In4B2As3Sb3 (C2)

This crystal was derived from In4Ga2P3Sb3 (C2; itself made from InP by substitution) by replacing P by As, then replacing Ga by B.

We optimised the atoms and lattice with plane-wave r2SCAN in VASP, keeping the symmetry. We then ran RPBE (Quantum ESPRESSO) on the result. For comparison we relaxed it with PBEsol (GPAW) and the machine-learned potential MACE-MPA-0.

Computing times, on virtual CPUs of a shared server
Method | k-points | One run
r2SCAN (VASP) | 4×4×4 | not given
PBEsol (GPAW) | 4×4×4 | 1.9 min on 6 CPUs
RPBE (Quantum ESPRESSO) | 4×4×4 | not given
r2SCAN+rVV10 (VASP) | 4×4×4 | not given
MACE-MPA-0 | n/a | under 1 s on 1 CPU
One run is the wall time to compute the 12-atom cell from scratch, at fixed geometry with those k-points, plus any analysis of its bands, orbitals and charges, which differs between methods.

Property | r2SCAN | PBEsol | MACE-MPA-0 | RPBE
Band gap (eV) | 0.28 | 0.08 | n/a | 0.04
Formation energy (eV/atom) | −0.017 | 0.092 | 0.085 | n/a
Volume per atom (Å³) | 25.26 | 24.63 | 26.02 | n/a
Bulk modulus (GPa) | n/a | n/a | 53 | n/a

The r2SCAN gap is so narrow that the bands may be crossed or inverted.

At 0 K, MACE-MPA-0 finds no imaginary vibration in a supercell of 24 atoms.

data_In4B2As3Sb3
_symmetry_space_group_name_H-M 'C2'
_symmetry_Int_Tables_number 5
_cell_length_a 17.261
_cell_length_b 6.022
_cell_length_c 5.833
_cell_angle_alpha 90
_cell_angle_beta 91.5
_cell_angle_gamma 90
loop_
_atom_site_label
_atom_site_fract_x
_atom_site_fract_y
_atom_site_fract_z
As1 0.1498 0.3024 0.443
As2 0 0.2831 0
B1 0.0722 0.1045 0.2392
In1 0.2422 0.0713 0.7196
In2 0.4174 0.0648 0.248
Sb1 0 0.8974 0.5
Sb2 0.1565 0.8667 0.0583

In has 2 As at 2.64 to 2.68 and 2 Sb at 2.79 to 2.85 Å; B has 2 As at 2.13 to 2.14 and 2 Sb at 2.32 to 2.35 Å.